Hexagonal Zr3Ga from first principles

This crystal was modelled from Ti3In (P63/mmc) by replacing Ti by Zr, then replacing In by Ga.

r2SCAN: meta-GGA DFT (our DFT code), gave the structure
HSE06: hybrid DFT (our DFT code), relaxed for itself
PBEsol: plane-wave DFT (our DFT code), relaxed for itself
PET-OMat-S: machine-learned potential, relaxed for itself

Computing times, on virtual CPUs of a shared AMD EPYC server
Method | k-points | One run
r2SCAN (our DFT code) | 7×7×7 | 33 s on 1 CPU
r2SCAN (VASP) | 7×7×7 | not given
PBEsol (our DFT code) | 7×7×7 | 19 s on 1 CPU
TPSS (VASP) | 7×7×7 | not given
MS1 (VASP) | 7×7×7 | not given
HSE06 (our DFT code) | 6×6×6 | 40 s on 6 CPUs
PET-OMat-S | n/a | under 1 s on 1 CPU
One run is the wall time to compute the 8-atom cell from scratch, at fixed geometry with those k-points, plus any analysis of its bands, orbitals and charges, which differs between methods.

HSE06 tends to make a metal's bands too wide and its moments too large, so a GGA is often nearer to measurement. The density of states is a broadened average over interpolated bands, and can be 20% or more from the value at the Fermi level itself.

The crystal is hexagonal (P63/mmc). Its primitive cell in POSCAR format:
Zr3Ga
1.0
6.1472 0 0
-3.0736 5.3236 0
0 0 5.0482
Zr Ga
6 2
Direct
0.828 0.6561 0.75
0.172 0.3439 0.25
0.172 0.828 0.25
0.828 0.172 0.75
0.3439 0.172 0.75
0.6561 0.828 0.25
0.3333 0.6667 0.75
0.6667 0.3333 0.25

Property | r2SCAN | HSE06 | PBEsol | PET-OMat-S
Formation energy (eV/atom) | −0.337 | −0.326 | −0.346 | −0.298
Volume per atom (Å³) | 20.65 | 20.68 | 19.93 | 20.80
Bulk modulus (GPa) | n/a | 104 | 109 | 98
Density of states at E_F (states/eV per atom) | 0.82 | 0.67 | 0.88 | n/a
Shear modulus (GPa) | n/a | 51 | 42 | 46
Debye temperature from elasticity (K) | n/a | 328 | 298 | 314
Highest phonon at Γ (cm⁻¹) | 230 | 234 | 227 | 207

It has no band gap in r2SCAN, and the states at the Fermi level are mainly Zr d. It has none in HSE06 either.

At 0 K, r2SCAN finds no imaginary vibration at the zone centre.